Relaxed structures: RuSb2

In RuSb2, one Ru atom in 8 was replaced by Fe, Co or Pt. All runs used one cell of 24 atoms, in which the atoms and the lattice relaxed.

Fe substituting for Ru in RuSb2 (Pnnm), 1 in 8, relaxed in PBEsol (VASP):
{"group": "C2/m", "cell": {"a": 11.872, "b": 12.675, "c": 8.903, "beta": 131.81}, "sites": [["Fe", "2a", 0, 0, 0], ["Ru", "2b", 0, 0.5, 0], ["Ru", "4g", 0, 0.2502, 0], ["Ru", "4h", 0, 0.1243, 0.5], ["Ru", "4h", 0, 0.3754, 0.5], ["Sb", "4i", 0.2306, 0, 0.641], ["Sb", "4i", 0.2351, 0.5, 0.6519], ["Sb", "8j", 0.0848, 0.1223, 0.8578], ["Sb", "8j", 0.0883, 0.3749, 0.8578], ["Sb", "8j", 0.23, 0.2499, 0.6428]]}

Co substituting for Ru in RuSb2 (Pnnm), 1 in 8, spin-polarized, relaxed in PBEsol (VASP):
{"group": "C2/m", "cell": {"a": 11.843, "b": 12.753, "c": 8.89, "beta": 131.76}, "sites": [["Co", "2a", 0, 0, 0], ["Ru", "2b", 0, 0.5, 0], ["Ru", "4g", 0, 0.2542, 0], ["Ru", "4h", 0, 0.1243, 0.5], ["Ru", "4h", 0, 0.3764, 0.5], ["Sb", "4i", 0.0853, 0, 0.3522], ["Sb", "4i", 0.0876, 0.5, 0.3573], ["Sb", "8j", 0.0869, 0.2508, 0.3567], ["Sb", "8j", 0.2256, 0.123, 0.1412], ["Sb", "8j", 0.2307, 0.3756, 0.1421]]}

Pt substituting for Ru in RuSb2 (Pnnm), 1 in 8, relaxed in PBEsol (VASP):
{"group": "C2/m", "cell": {"a": 11.844, "b": 12.951, "c": 8.903, "beta": 131.65}, "sites": [["Pt", "2a", 0, 0, 0], ["Ru", "2b", 0, 0.5, 0], ["Ru", "4g", 0, 0.2611, 0], ["Ru", "4h", 0, 0.1242, 0.5], ["Ru", "4h", 0, 0.3763, 0.5], ["Sb", "4i", 0.0819, 0.5, 0.3527], ["Sb", "4i", 0.0933, 0, 0.3682], ["Sb", "8j", 0.0866, 0.2516, 0.356], ["Sb", "8j", 0.2275, 0.1296, 0.1421], ["Sb", "8j", 0.2312, 0.3776, 0.1426]]}
